Relaxed structures: HPbOI

One point defect at a time was put into HPbOI: H vacancy; I vacancy; F interstitial. The perfect cell has 32 atoms. Its lattice was held, and the atoms relaxed.

HPbOI (C2/m), relaxed in r2SCAN+rVV10:
{"group": "C2/m", "cell": {"a": 12.099, "b": 4.191, "c": 7.838, "beta": 120.3}, "sites": [["H", "4i", 0.134, 0, 0.5921], ["I", "4i", 0.0679, 0.5, 0.8066], ["O", "4i", 0.2117, 0, 0.5851], ["Pb", "4i", 0.1738, 0, 0.2563]]}

HPbOI (C2/m), relaxed in rVV10:
{"group": "C2/m", "cell": {"a": 12.271, "b": 4.241, "c": 7.865, "beta": 119.59}, "sites": [["H", "4i", 0.1347, 0, 0.5981], ["I", "4i", 0.0689, 0.5, 0.8096], ["O", "4i", 0.2113, 0, 0.5882], ["Pb", "4i", 0.174, 0, 0.2539]]}

A neutral H vacancy in HPbOI (C2/m), 32-atom cell, relaxed in r2SCAN+rVV10:
31
Lattice="0 -8.3813 0 3.901 -4.1906 -6.7986 8.1971 4.1906 6.7037" pbc="T T T"
Pb 4.94 -8.381 -5.068
Pb 4.962 -4.191 -4.963
H 6.739 -10.4 -4.102
H 6.739 -6.363 -4.102
O 5.772 -10.395 -4.044
O 5.772 -6.367 -4.044
O 4.145 -8.381 -2.89
O 4.4 -4.191 -2.86
H 3.178 -8.381 -2.825
Pb 4.892 -6.149 -1.847
Pb 4.892 -2.232 -1.847
I 7.685 -8.381 -1.355
I 1.584 -6.293 -1.315
I 7.715 -4.191 -1.28
I 1.584 -2.089 -1.315
I 10.475 -6.296 1.21
I 4.474 -4.191 1.241
I 10.475 -2.085 1.21
I 4.433 0 1.321
Pb 7.127 -6.301 1.681
Pb 7.127 -2.08 1.681
O 7.887 -4.191 2.741
H 8.854 -4.191 2.679
H 8.902 0 2.726
O 7.932 0 2.762
O 6.345 -2.09 3.924
O 6.345 2.09 3.924
H 5.378 -2.083 3.999
H 5.378 2.083 3.999
Pb 7.102 -4.191 4.991
Pb 7.137 0 4.992

A neutral H vacancy in HPbOI (C2/m), 32-atom cell, relaxed in rVV10:
31
Lattice="0 -8.4815 0 3.8932 -4.2408 -6.8338 8.3777 4.2408 6.8515" pbc="T T T"
Pb 4.985 -8.482 -5.095
Pb 5.008 -4.241 -4.967
H 6.822 -10.519 -4.108
H 6.822 -6.444 -4.108
O 5.845 -10.512 -4.046
O 5.845 -6.451 -4.046
O 4.156 -8.482 -2.863
H 3.179 -8.482 -2.801
O 4.408 -4.241 -2.823
Pb 4.919 -6.237 -1.796
Pb 4.919 -2.244 -1.796
I 7.763 -8.482 -1.279
I 1.587 -6.372 -1.305
I 1.587 -2.11 -1.305
I 7.81 -4.241 -1.22
I 10.639 -6.373 1.309
I 4.553 -4.241 1.286
I 10.639 -2.108 1.309
I 4.522 0 1.359
Pb 7.266 -6.375 1.755
Pb 7.266 -2.106 1.755
O 8.053 -4.241 2.824
H 9.031 -4.241 2.758
O 8.082 0 2.843
H 9.062 0 2.803
O 6.451 -2.115 4.046
O 6.451 2.115 4.046
H 5.474 -2.109 4.12
H 5.474 2.109 4.12
Pb 7.233 -4.241 5.123
Pb 7.264 0 5.125

A neutral I vacancy in HPbOI (C2/m), 32-atom cell, relaxed in r2SCAN+rVV10:
31
Lattice="0 -8.3813 0 3.901 -4.1906 -6.7986 8.1971 4.1906 6.7037" pbc="T T T"
Pb 4.973 -8.381 -5.074
Pb 5.026 -4.191 -5.08
O 5.783 -10.447 -3.997
H 6.749 -10.382 -4.029
H 6.749 -6.381 -4.029
O 5.783 -6.316 -3.997
O 4.194 -4.191 -2.861
H 3.19 -8.381 -2.778
O 4.158 -8.381 -2.838
H 3.226 -4.191 -2.809
Pb 4.939 -6.283 -1.781
Pb 4.939 -2.098 -1.781
I 7.657 -8.381 -1.356
I 7.608 -4.191 -1.448
I 1.615 -6.3 -1.305
I 1.615 -2.081 -1.305
I 10.516 -6.323 1.225
I 10.516 -2.059 1.225
I 4.447 -4.191 1.276
Pb 7.144 -6.324 1.673
Pb 7.144 -2.058 1.673
H 8.821 -4.191 2.616
O 7.854 -4.191 2.69
H 8.913 0 2.699
O 7.947 0 2.777
O 6.326 -2.047 3.919
O 6.326 2.047 3.919
H 5.362 -2.067 4.015
H 5.362 2.067 4.015
Pb 7.087 -4.191 4.961
Pb 7.132 0 5.007

A neutral I vacancy in HPbOI (C2/m), 32-atom cell, relaxed in rVV10:
31
Lattice="0 -8.4815 0 3.8932 -4.2408 -6.8338 8.3777 4.2408 6.8515" pbc="T T T"
Pb 5.027 -8.482 -5.101
Pb 5.049 -4.241 -5.127
H 6.832 -10.542 -4.063
H 6.832 -6.421 -4.063
O 5.855 -10.595 -4.02
O 5.855 -6.369 -4.02
O 4.191 -8.482 -2.803
H 3.231 -4.241 -2.776
O 4.209 -4.241 -2.845
H 3.212 -8.482 -2.742
Pb 4.983 -6.348 -1.744
Pb 4.983 -2.133 -1.744
I 7.709 -4.241 -1.362
I 1.62 -6.372 -1.284
I 1.62 -2.11 -1.284
I 7.712 -8.482 -1.249
I 10.68 -6.389 1.323
I 4.531 -4.241 1.328
I 10.68 -2.093 1.323
Pb 7.286 -6.386 1.745
Pb 7.286 -2.096 1.745
H 8.998 -4.241 2.727
O 8.02 -4.241 2.797
H 9.07 0 2.772
O 8.094 0 2.851
O 6.428 -2.081 4.04
O 6.428 2.081 4.04
H 5.452 -2.091 4.128
H 5.452 2.091 4.128
Pb 7.203 -4.241 5.111
Pb 7.258 0 5.14

A neutral F interstitial in HPbOI (C2/m), 32-atom cell, relaxed in r2SCAN+rVV10 (doubtful: the cell, or its vacuum, may be too small for this result):
33
Lattice="0 -8.3813 0 3.901 -4.1906 -6.7986 8.1971 4.1906 6.7037" pbc="T T T"
Pb 5.034 -8.378 -5.137
Pb 5.036 -4.193 -5.138
O 5.81 -10.476 -4.146
H 6.781 -10.476 -4.103
O 5.746 -6.286 -4.03
H 6.716 -6.287 -4.034
O 4.254 -8.424 -2.883
O 4.254 -4.147 -2.884
H 3.298 -8.573 -2.811
H 3.298 -3.997 -2.813
F 7.631 -2.096 -2.176
Pb 5.238 -2.096 -1.882
Pb 4.804 -6.285 -1.824
I 1.603 -6.288 -1.351
I 1.628 -2.097 -1.367
I 7.751 -7.921 -1.312
I 7.749 -4.652 -1.312
I 10.588 -6.287 1.241
I 10.546 -2.093 1.177
I 4.509 -4.154 1.256
I 4.511 -0.035 1.256
Pb 7.255 -2.095 1.655
Pb 7.028 -6.287 1.776
H 8.925 -4.281 2.642
H 8.927 0.089 2.642
O 7.964 -4.189 2.731
O 7.966 -0.003 2.732
H 5.491 -2.093 3.843
O 6.46 -2.095 3.838
O 6.311 2.094 4.011
H 5.332 2.094 4.155
Pb 7.185 -4.204 4.97
Pb 7.188 0.014 4.97

A neutral F interstitial in HPbOI (C2/m), 32-atom cell, relaxed in rVV10 (doubtful: the cell, or its vacuum, may be too small for this result):
33
Lattice="0 -8.4815 0 3.8932 -4.2408 -6.8338 8.3777 4.2408 6.8515" pbc="T T T"
Pb 5.086 -8.484 -5.153
Pb 5.087 -4.238 -5.153
O 5.88 -10.602 -4.13
H 6.86 -10.602 -4.061
O 5.817 -6.361 -4.036
H 6.797 -6.361 -4.043
O 4.257 -8.522 -2.856
O 4.258 -4.2 -2.855
H 3.288 -8.655 -2.786
H 3.289 -4.068 -2.786
F 7.697 -2.123 -2.051
Pb 4.849 -6.361 -1.778
Pb 5.222 -2.121 -1.82
I 7.846 -8.026 -1.257
I 1.607 -6.36 -1.349
I 7.847 -4.699 -1.257
I 1.64 -2.12 -1.349
I 10.754 -6.362 1.338
I 4.597 -4.198 1.275
I 10.726 -2.12 1.282
I 4.597 -0.042 1.274
Pb 7.415 -2.12 1.711
Pb 7.149 -6.361 1.846
H 9.096 -4.351 2.71
H 9.096 0.111 2.71
O 8.126 -4.248 2.806
O 8.125 0.008 2.807
H 5.609 -2.12 3.95
O 6.588 -2.12 3.943
O 6.413 2.121 4.134
H 5.426 2.12 4.286
Pb 7.322 -4.253 5.1
Pb 7.322 0.012 5.1
